Relaxed structures: Nb3VN4

In Nb3VN4, every V atom was replaced by Mo or Ta. Each began in the structure of Nb3VN4, and the atoms and the lattice relaxed within its symmetry.

Nb3VN4 (P-6m2), relaxed in AM05 (Quantum ESPRESSO):
{"group": "P-6m2", "cell": {"a": 2.914, "c": 10.783}, "sites": [["N", "2i", "2/3", "1/3", 0.1154], ["N", "2i", "2/3", "1/3", 0.3719], ["Nb", "1b", 0, 0, 0.5], ["Nb", "2h", "1/3", "2/3", 0.2431], ["V", "1a", 0, 0, 0]]}

Nb3MoN4 (P-6m2), relaxed in PBEsol (our DFT code):
{"group": "P-6m2", "cell": {"a": 2.944, "c": 10.962}, "sites": [["Mo", "1a", 0, 0, 0], ["N", "2i", "2/3", "1/3", 0.1209], ["N", "2i", "2/3", "1/3", 0.3735], ["Nb", "1b", 0, 0, 0.5], ["Nb", "2h", "1/3", "2/3", 0.2482]]}

Nb3MoN4 (P-6m2), relaxed in AM05 (Quantum ESPRESSO):
{"group": "P-6m2", "cell": {"a": 2.942, "c": 10.948}, "sites": [["Mo", "1a", 0, 0, 0], ["N", "2i", "2/3", "1/3", 0.1209], ["N", "2i", "2/3", "1/3", 0.3735], ["Nb", "1b", 0, 0, 0.5], ["Nb", "2h", "1/3", "2/3", 0.2483]]}

Nb3TaN4 (P-6m2), relaxed in AM05 (Quantum ESPRESSO):
{"group": "P-6m2", "cell": {"a": 2.953, "c": 11.026}, "sites": [["N", "2i", "2/3", "1/3", 0.1243], ["N", "2i", "2/3", "1/3", 0.3751], ["Nb", "1b", 0, 0, 0.5], ["Nb", "2h", "1/3", "2/3", 0.2506], ["Ta", "1a", 0, 0, 0]]}

Nb3TaN4 (P-6m2), held on the lattice of Nb3VN4, relaxed in PBEsol (our DFT code):
{"group": "P-6m2", "cell": {"a": 2.918, "c": 10.795}, "sites": [["N", "2i", "2/3", "1/3", 0.1245], ["N", "2i", "2/3", "1/3", 0.3751], ["Nb", "1b", 0, 0, 0.5], ["Nb", "2h", "1/3", "2/3", 0.2506], ["Ta", "1a", 0, 0, 0]]}

Nb3TaN4 (P-6m2), held on the lattice of Nb3VN4, relaxed in AM05 (Quantum ESPRESSO):
{"group": "P-6m2", "cell": {"a": 2.914, "c": 10.783}, "sites": [["N", "2i", "2/3", "1/3", 0.1245], ["N", "2i", "2/3", "1/3", 0.3751], ["Nb", "1b", 0, 0, 0.5], ["Nb", "2h", "1/3", "2/3", 0.2506], ["Ta", "1a", 0, 0, 0]]}

Nb3TaN4 (P-6m2), held on the lattice of Nb3VN4, relaxed in r2SCAN (our DFT code):
{"group": "P-6m2", "cell": {"a": 2.928, "c": 10.936}, "sites": [["N", "2i", "2/3", "1/3", 0.1242], ["N", "2i", "2/3", "1/3", 0.375], ["Nb", "1b", 0, 0, 0.5], ["Nb", "2h", "1/3", "2/3", 0.2504], ["Ta", "1a", 0, 0, 0]]}
